Relaxed structures: SnReS2Se2

Biaxial strain was applied to SnReS2Se2 in the (0001) plane. Positive strain is tensile. The atoms and the rest of the lattice relaxed, so that the only stress is the imposed one.

SnReS2Se2 (P3m1), unstable to distortion according to a learned potential, relaxed in r2SCAN+D3(BJ) (VASP):
{"group": "P3m1", "cell": {"a": 3.489, "c": 24.474}, "sites": [["Re", "1a", 0, 0, 0.6369], ["Re", "1c", "2/3", "1/3", 0.8723], ["S", "1a", 0, 0, 0.8159], ["S", "1a", 0, 0, 0.9289], ["S", "1c", "2/3", "1/3", 0.048], ["S", "1c", "2/3", "1/3", 0.6923], ["Se", "1a", 0, 0, 0.3054], ["Se", "1a", 0, 0, 0.4501], ["Se", "1c", "2/3", "1/3", 0.1856], ["Se", "1c", "2/3", "1/3", 0.5737], ["Sn", "1a", 0, 0, 0.1135], ["Sn", "1c", "2/3", "1/3", 0.3775]]}

SnReS2Se2 (P3m1), unstable to distortion according to a learned potential, relaxed in PBE+D3(BJ) (VASP):
{"group": "P3m1", "cell": {"a": 3.48, "c": 23.812}, "sites": [["Re", "1a", 0, 0, 0.6358], ["Re", "1c", "2/3", "1/3", 0.8729], ["S", "1a", 0, 0, 0.8148], ["S", "1a", 0, 0, 0.9313], ["S", "1c", "2/3", "1/3", 0.0476], ["S", "1c", "2/3", "1/3", 0.6927], ["Se", "1a", 0, 0, 0.2995], ["Se", "1a", 0, 0, 0.4518], ["Se", "1c", "2/3", "1/3", 0.1923], ["Se", "1c", "2/3", "1/3", 0.5699], ["Sn", "1a", 0, 0, 0.1155], ["Sn", "1c", "2/3", "1/3", 0.3758]]}

SnReS2Se2 (P3m1), -1% biaxial strain in the (0001) plane, relaxed in r2SCAN+D3(BJ) (VASP):
{"group": "P3m1", "cell": {"a": 3.454, "c": 24.583}, "sites": [["Re", "1a", 0, 0, 0.6371], ["Re", "1c", "2/3", "1/3", 0.8722], ["S", "1a", 0, 0, 0.8157], ["S", "1a", 0, 0, 0.9289], ["S", "1c", "2/3", "1/3", 0.048], ["S", "1c", "2/3", "1/3", 0.6926], ["Se", "1a", 0, 0, 0.305], ["Se", "1a", 0, 0, 0.4503], ["Se", "1c", "2/3", "1/3", 0.1858], ["Se", "1c", "2/3", "1/3", 0.5736], ["Sn", "1a", 0, 0, 0.1134], ["Sn", "1c", "2/3", "1/3", 0.3774]]}

SnReS2Se2 (P3m1), -1% biaxial strain in the (0001) plane, relaxed in PBE+D3(BJ) (VASP):
{"group": "P3m1", "cell": {"a": 3.446, "c": 23.945}, "sites": [["Re", "1a", 0, 0, 0.6362], ["Re", "1c", "2/3", "1/3", 0.8729], ["S", "1a", 0, 0, 0.8147], ["S", "1a", 0, 0, 0.9313], ["S", "1c", "2/3", "1/3", 0.0474], ["S", "1c", "2/3", "1/3", 0.6932], ["Se", "1a", 0, 0, 0.2986], ["Se", "1a", 0, 0, 0.4521], ["Se", "1c", "2/3", "1/3", 0.1926], ["Se", "1c", "2/3", "1/3", 0.5701], ["Sn", "1a", 0, 0, 0.1152], ["Sn", "1c", "2/3", "1/3", 0.3757]]}

SnReS2Se2 (P3m1), -2% biaxial strain in the (0001) plane, relaxed in r2SCAN+D3(BJ) (VASP):
{"group": "P3m1", "cell": {"a": 3.419, "c": 24.716}, "sites": [["Re", "1a", 0, 0, 0.6374], ["Re", "1c", "2/3", "1/3", 0.872], ["S", "1a", 0, 0, 0.8154], ["S", "1a", 0, 0, 0.9287], ["S", "1c", "2/3", "1/3", 0.0477], ["S", "1c", "2/3", "1/3", 0.693], ["Se", "1a", 0, 0, 0.305], ["Se", "1a", 0, 0, 0.4508], ["Se", "1c", "2/3", "1/3", 0.1857], ["Se", "1c", "2/3", "1/3", 0.5737], ["Sn", "1a", 0, 0, 0.113], ["Sn", "1c", "2/3", "1/3", 0.3777]]}

SnReS2Se2 (P3m1), -2% biaxial strain in the (0001) plane, relaxed in PBE+D3(BJ) (VASP):
{"group": "P3m1", "cell": {"a": 3.411, "c": 24.211}, "sites": [["Re", "1a", 0, 0, 0.6375], ["Re", "1c", "2/3", "1/3", 0.8724], ["S", "1a", 0, 0, 0.8144], ["S", "1a", 0, 0, 0.9307], ["S", "1c", "2/3", "1/3", 0.0454], ["S", "1c", "2/3", "1/3", 0.6943], ["Se", "1a", 0, 0, 0.2985], ["Se", "1a", 0, 0, 0.4548], ["Se", "1c", "2/3", "1/3", 0.1909], ["Se", "1c", "2/3", "1/3", 0.5714], ["Sn", "1a", 0, 0, 0.1129], ["Sn", "1c", "2/3", "1/3", 0.3767]]}

SnReS2Se2 (P3m1), -3% biaxial strain in the (0001) plane, relaxed in r2SCAN+D3(BJ) (VASP):
{"group": "P3m1", "cell": {"a": 3.384, "c": 24.952}, "sites": [["Re", "1a", 0, 0, 0.6381], ["Re", "1c", "2/3", "1/3", 0.8716], ["S", "1a", 0, 0, 0.8151], ["S", "1a", 0, 0, 0.9283], ["S", "1c", "2/3", "1/3", 0.0467], ["S", "1c", "2/3", "1/3", 0.6936], ["Se", "1a", 0, 0, 0.3053], ["Se", "1a", 0, 0, 0.4519], ["Se", "1c", "2/3", "1/3", 0.1846], ["Se", "1c", "2/3", "1/3", 0.5745], ["Sn", "1a", 0, 0, 0.1117], ["Sn", "1c", "2/3", "1/3", 0.3785]]}

SnReS2Se2 (P3m1), -3% biaxial strain in the (0001) plane, relaxed in PBE+D3(BJ) (VASP):
{"group": "P3m1", "cell": {"a": 3.376, "c": 24.521}, "sites": [["Re", "1a", 0, 0, 0.6392], ["Re", "1c", "2/3", "1/3", 0.872], ["S", "1a", 0, 0, 0.8143], ["S", "1a", 0, 0, 0.9302], ["S", "1c", "2/3", "1/3", 0.0432], ["S", "1c", "2/3", "1/3", 0.6957], ["Se", "1a", 0, 0, 0.2964], ["Se", "1a", 0, 0, 0.4587], ["Se", "1c", "2/3", "1/3", 0.1892], ["Se", "1c", "2/3", "1/3", 0.5732], ["Sn", "1a", 0, 0, 0.1103], ["Sn", "1c", "2/3", "1/3", 0.3776]]}

SnReS2Se2 (P3m1), -3% biaxial strain in the (0001) plane, other dimensions held, relaxed in r2SCAN+D3(BJ) (VASP):
{"group": "P3m1", "cell": {"a": 3.384, "c": 24.46}, "sites": [["Re", "1a", 0, 0, 0.6379], ["Re", "1c", "2/3", "1/3", 0.8719], ["S", "1a", 0, 0, 0.8144], ["S", "1a", 0, 0, 0.9296], ["S", "1c", "2/3", "1/3", 0.0458], ["S", "1c", "2/3", "1/3", 0.6944], ["Se", "1a", 0, 0, 0.3041], ["Se", "1a", 0, 0, 0.4526], ["Se", "1c", "2/3", "1/3", 0.186], ["Se", "1c", "2/3", "1/3", 0.5732], ["Sn", "1a", 0, 0, 0.112], ["Sn", "1c", "2/3", "1/3", 0.3781]]}

SnReS2Se2 (P3m1), -3% biaxial strain in the (0001) plane, other dimensions held, relaxed in PBE+D3(BJ) (VASP):
{"group": "P3m1", "cell": {"a": 3.376, "c": 23.812}, "sites": [["Re", "1a", 0, 0, 0.638], ["Re", "1c", "2/3", "1/3", 0.8726], ["S", "1a", 0, 0, 0.8133], ["S", "1a", 0, 0, 0.9323], ["S", "1c", "2/3", "1/3", 0.0436], ["S", "1c", "2/3", "1/3", 0.6961], ["Se", "1a", 0, 0, 0.2939], ["Se", "1a", 0, 0, 0.4569], ["Se", "1c", "2/3", "1/3", 0.1941], ["Se", "1c", "2/3", "1/3", 0.5701], ["Sn", "1a", 0, 0, 0.1125], ["Sn", "1c", "2/3", "1/3", 0.3764]]}
